Relaxed structures: CdZn3SnO6

One point defect at a time was put into CdZn3SnO6: O vacancy (next to 4 Zn); Sn-on-Zn antisite (site 2 of 3). The perfect cell has 33 atoms. Its lattice was held, and the atoms relaxed.

A neutral O vacancy (next to 4 Zn) in CdZn3SnO6 (R3m), 33-atom cell, relaxed in r2SCAN:
32
Lattice="0 -5.8579 0 5.0731 -2.9289 0 1.691 0.9763 13.9511" pbc="T T T"
Sn 3.412 -5.837 0.437
Sn 5.106 -2.913 0.437
O 3.188 -2.065 0.907
O 1.72 -4.606 1.01
O 0.254 -2.065 1.01
O 3.397 -5.898 2.598
O 5.046 -2.896 2.598
Zn 3.323 -1.987 2.916
Zn 1.713 -4.875 3.083
Zn 5.09 -4.866 3.083
O 1.776 -2.88 3.533
O 1.552 -5.167 5.078
O 4.756 -4.859 5.078
Zn 1.342 -3.13 5.392
Zn 3.197 -5.449 5.982
Zn 5.335 -3.293 5.982
O 1.78 -2.878 7.167
O 3.448 -5.857 7.792
O 5.106 -2.872 7.792
Cd 5.302 -4.941 8.555
Cd 1.754 -4.653 8.555
Cd 3.245 -2.032 8.665
O 1.678 -4.908 10.769
O 5.044 -4.88 10.769
Zn 1.688 -2.93 11.15
Zn 3.373 -5.757 11.264
Zn 5.156 -2.987 11.264
O 3.445 -1.916 11.659
O 6.579 -5.965 13.224
O 3.386 -5.548 13.262
O 5.344 -3.08 13.262
Sn 3.381 -1.953 13.732

A neutral O vacancy (next to 4 Zn) in CdZn3SnO6 (R3m), 33-atom cell, relaxed in PBEsol:
32
Lattice="0 -5.8551 0 5.0706 -2.9275 0 1.6902 0.9758 13.9437" pbc="T T T"
Sn 3.413 -5.831 0.438
Sn 5.108 -2.911 0.438
O 3.191 -2.061 0.916
O 1.723 -4.603 1.015
O 0.255 -2.061 1.015
O 3.399 -5.891 2.613
O 5.049 -2.894 2.613
Zn 3.327 -1.982 2.923
Zn 1.716 -4.868 3.088
Zn 5.093 -4.863 3.088
O 1.781 -2.875 3.549
O 1.547 -5.153 5.083
O 4.762 -4.866 5.083
Zn 1.35 -3.124 5.411
Zn 3.194 -5.437 5.985
Zn 5.34 -3.298 5.985
O 1.764 -2.885 7.2
O 3.43 -5.864 7.792
O 5.087 -2.88 7.792
Cd 5.275 -4.945 8.548
Cd 1.735 -4.669 8.548
Cd 3.24 -2.033 8.665
O 1.683 -4.896 10.75
O 5.053 -4.877 10.75
Zn 1.685 -2.931 11.143
Zn 3.376 -5.753 11.236
Zn 5.157 -2.982 11.236
O 3.438 -1.918 11.606
O 6.581 -5.959 13.205
O 3.39 -5.554 13.237
O 5.336 -3.07 13.237
Sn 3.386 -1.949 13.704

A neutral O vacancy (next to 4 Zn) in CdZn3SnO6 (R3m), 33-atom cell, relaxed in r2SCAN+D3(BJ):
32
Lattice="0 -5.842 0 5.0593 -2.921 0 1.6864 0.9737 13.8904" pbc="T T T"
Sn 3.401 -5.823 0.433
Sn 5.09 -2.906 0.433
O 3.178 -2.06 0.907
O 1.714 -4.594 1.006
O 0.252 -2.061 1.006
O 3.387 -5.881 2.593
O 5.032 -2.889 2.593
Zn 3.318 -1.979 2.915
Zn 1.708 -4.861 3.073
Zn 5.076 -4.853 3.073
O 1.77 -2.873 3.517
O 1.535 -5.157 5.062
O 4.733 -4.855 5.062
Zn 1.337 -3.123 5.371
Zn 3.176 -5.461 5.957
Zn 5.291 -3.282 5.957
O 1.805 -2.853 7.132
O 3.453 -5.844 7.766
O 5.098 -2.851 7.766
Cd 5.306 -4.922 8.513
Cd 1.763 -4.628 8.513
Cd 3.248 -2.02 8.653
O 1.67 -4.896 10.719
O 5.027 -4.869 10.719
Zn 1.683 -2.923 11.092
Zn 3.361 -5.745 11.203
Zn 5.137 -2.98 11.203
O 3.435 -1.912 11.598
O 6.559 -5.95 13.16
O 3.376 -5.535 13.199
O 5.327 -3.072 13.199
Sn 3.372 -1.948 13.667

A neutral Sn-on-Zn antisite (site 2 of 3) in CdZn3SnO6 (R3m), 33-atom cell, relaxed in r2SCAN:
33
Lattice="0 -5.8579 0 5.0731 -2.9289 0 1.691 0.9763 13.9511" pbc="T T T"
Sn 1.648 -2.948 0.393
Sn 5.084 -2.944 0.392
O 3.369 -7.619 1.128
O 1.82 -4.972 1.117
O 4.91 -4.972 1.119
O 1.688 -2.919 2.769
O 5.046 -2.918 2.772
Zn 1.67 -4.876 3.221
Zn 5.061 -4.877 3.216
Sn 3.366 -1.941 3.212
O 3.365 -5.855 3.449
O 1.58 -4.808 5.215
O 5.156 -4.809 5.208
O 3.367 -2.109 5.214
Zn 3.37 -5.729 5.588
Zn 1.611 -2.944 5.819
Zn 5.122 -2.948 5.816
O 3.377 -5.851 7.512
O 1.671 -2.919 7.743
O 5.062 -2.931 7.739
Cd 1.732 -4.907 8.522
Cd 3.371 -1.889 8.512
Cd 5.005 -4.906 8.558
O 1.686 -4.892 10.717
O 3.374 -1.951 10.711
O 5.057 -4.884 10.752
Zn 1.705 -2.947 11.246
Zn 3.352 -5.877 11.274
Zn 5.062 -2.894 11.258
O 2.064 -3.177 13.187
O 5.058 -2.462 13.22
O 2.977 -0.251 13.198
Sn 5.06 -4.841 13.749

A neutral Sn-on-Zn antisite (site 2 of 3) in CdZn3SnO6 (R3m), 33-atom cell, relaxed in PBEsol:
33
Lattice="0 -5.8551 0 5.0706 -2.9275 0 1.6902 0.9758 13.9437" pbc="T T T"
Sn 1.649 -2.948 0.393
Sn 5.081 -2.943 0.391
O 3.366 -7.628 1.12
O 1.814 -4.967 1.111
O 4.913 -4.966 1.112
O 1.679 -2.926 2.77
O 5.051 -2.921 2.772
Zn 1.665 -4.874 3.229
Zn 5.06 -4.875 3.215
Sn 3.363 -1.945 3.222
O 3.361 -5.845 3.451
O 1.582 -4.808 5.227
O 5.152 -4.808 5.205
O 3.366 -2.099 5.235
Zn 3.372 -5.729 5.593
Zn 5.121 -2.953 5.822
Zn 1.604 -2.941 5.825
O 3.391 -5.838 7.519
O 1.659 -2.909 7.75
O 5.062 -2.942 7.747
Cd 1.733 -4.902 8.503
Cd 3.371 -1.887 8.491
Cd 5.003 -4.902 8.594
O 1.684 -4.887 10.697
O 3.37 -1.949 10.69
O 5.055 -4.879 10.794
Zn 3.336 -5.881 11.242
Zn 1.717 -2.951 11.217
Zn 5.059 -2.876 11.227
O 2.027 -3.155 13.17
O 5.056 -2.496 13.195
O 3.013 -0.23 13.18
Sn 5.057 -4.843 13.715

A neutral Sn-on-Zn antisite (site 2 of 3) in CdZn3SnO6 (R3m), 33-atom cell, relaxed in r2SCAN+D3(BJ):
33
Lattice="0 -5.842 0 5.0593 -2.921 0 1.6864 0.9737 13.8904" pbc="T T T"
Sn 1.644 -2.942 0.396
Sn 5.07 -2.938 0.395
O 3.359 -7.589 1.121
O 1.823 -4.964 1.112
O 4.888 -4.966 1.114
O 1.683 -2.912 2.748
O 5.033 -2.911 2.751
Zn 1.666 -4.862 3.204
Zn 5.048 -4.863 3.201
Sn 3.357 -1.934 3.197
O 3.356 -5.836 3.438
O 1.573 -4.791 5.19
O 5.145 -4.792 5.185
O 3.358 -2.103 5.194
Zn 3.36 -5.711 5.559
Zn 1.607 -2.933 5.796
Zn 5.108 -2.936 5.792
O 3.365 -5.837 7.474
O 1.669 -2.912 7.713
O 5.048 -2.92 7.709
Cd 1.73 -4.895 8.491
Cd 4.989 -4.894 8.516
Cd 3.362 -1.881 8.482
O 1.682 -4.88 10.676
O 5.043 -4.872 10.701
O 3.365 -1.947 10.671
Zn 3.347 -5.861 11.225
Zn 1.697 -2.939 11.196
Zn 5.048 -2.891 11.209
O 2.06 -3.171 13.131
O 2.967 -0.253 13.143
O 5.044 -2.454 13.164
Sn 5.047 -4.83 13.679
